Relaxed structures: TiIr3

In TiIr3, a fraction x of the Ir atoms was replaced by Zn. Every composition used one cell of 8 atoms with 6 of these sites, and the atoms and the lattice relaxed.

TiZnIr2 (P4/mmm), relaxed in PBEsol (VASP):
{"group": "P4/mmm", "cell": {"a": 4.111, "c": 3.289}, "sites": [["Ir", "2e", 0, 0.5, 0.5], ["Ti", "1a", 0, 0, 0], ["Zn", "1c", 0.5, 0.5, 0]]}

TiZnIr2 (P4/mmm), relaxed in LDA (GPAW):
{"group": "P4/mmm", "cell": {"a": 4.057, "c": 3.287}, "sites": [["Ir", "2e", 0, 0.5, 0.5], ["Ti", "1a", 0, 0, 0], ["Zn", "1c", 0.5, 0.5, 0]]}

TiZn2Ir (P4/mmm), relaxed in PBEsol (VASP):
{"group": "P4/mmm", "cell": {"a": 3.677, "c": 4.178}, "sites": [["Ir", "1c", 0.5, 0.5, 0], ["Ti", "1a", 0, 0, 0], ["Zn", "2e", 0, 0.5, 0.5]]}

TiZn3 (Pm-3m), relaxed in PBEsol (VASP):
{"group": "Pm-3m", "cell": {"a": 3.856}, "sites": [["Ti", "1a", 0, 0, 0], ["Zn", "3c", 0, 0.5, 0.5]]}

TiZn3 (Pm-3m), relaxed in LDA (GPAW):
{"group": "Pm-3m", "cell": {"a": 3.802}, "sites": [["Ti", "1a", 0, 0, 0], ["Zn", "3c", 0, 0.5, 0.5]]}
